Relaxed structures: Fe3Si

In Fe3Si, every Si atom was replaced by Al or Ga. Each began in the structure of Fe3Si, and the atoms and the lattice relaxed within its symmetry.

Fe3Ga (Fm-3m), held on the lattice of Fe3Si, spin-polarized, relaxed in PBEsol (GPAW):
{"group": "Fm-3m", "cell": {"a": 5.556}, "sites": [["Fe", "4b", 0, 0, 0.5], ["Fe", "8c", 0.25, 0.25, 0.25], ["Ga", "4a", 0, 0, 0]]}
